Crystal record: Cd7S3Te4 (R3m)

This crystal was derived from Zn7S3Te4 (R3m; itself made from ZnTe by substitution) by replacing Zn by Cd.

How was it computed?
r2SCAN: meta-GGA DFT (VASP), gave the structure
HSE06: hybrid DFT (VASP), at the r2SCAN geometry
PBEsol: plane-wave DFT (VASP), relaxed for itself

Computing times, on virtual CPUs of a shared Intel Xeon server
Method | k-points | One run
r2SCAN (VASP) | 6×6×6 | 5.3 min on 16 CPUs
PBEsol (VASP) | 6×6×6 | 2.5 min on 4 CPUs
HSE06 (VASP) | 3×3×3 | 8.3 min on 16 CPUs
One run is the wall time to compute the 14-atom cell from scratch, at fixed geometry with those k-points, plus any analysis of its bands, orbitals and charges, which differs between methods.

Spin-orbit coupling is left out of the properties listed below, though the crystal holds Te. The formation energy's elemental references include the S8 molecule.

Where are the atoms?
Trigonal, R3m (No. 160, hexagonal axes), with a = 4.431 Å, c = 76.132 Å
S 3a (0, 0, 0.4678), 3a (0, 0, 0.1768), 3a (0, 0, 0.6041)
Cd 3a (0, 0, 0.3557), 3a (0, 0, 0.0739), 3a (0, 0, 0.7923), 3a (0, 0, 0.5013), 3a (0, 0, 0.2102), 3a (0, 0, 0.9285), 3a (0, 0, 0.6375)
Te 3a (0, 0, 0.0369), 3a (0, 0, 0.7550), 3a (0, 0, 0.8913), 3a (0, 0, 0.3187)

What does the calculation predict?
Property | Method and value
Band gap (eV) | r2SCAN gives 0.41, HSE06 gives 0.88, PBEsol gives 0.00
Formation energy (eV/atom) | r2SCAN gives −0.614, PBEsol gives −0.435
Volume per atom (Å³) | r2SCAN gives 30.83, PBEsol gives 29.97
Harmonic-mean electron mass (m_e) | r2SCAN gives 0.105
Harmonic-mean hole mass (m_e) | r2SCAN gives 0.26

In r2SCAN the valence edge is mainly Te p; the conduction edge is mainly Cd s and S s.

What is known of its stability?
At 0 K, the machine-learned potential SevenNet-0 finds no imaginary vibration in a supercell of 56 atoms.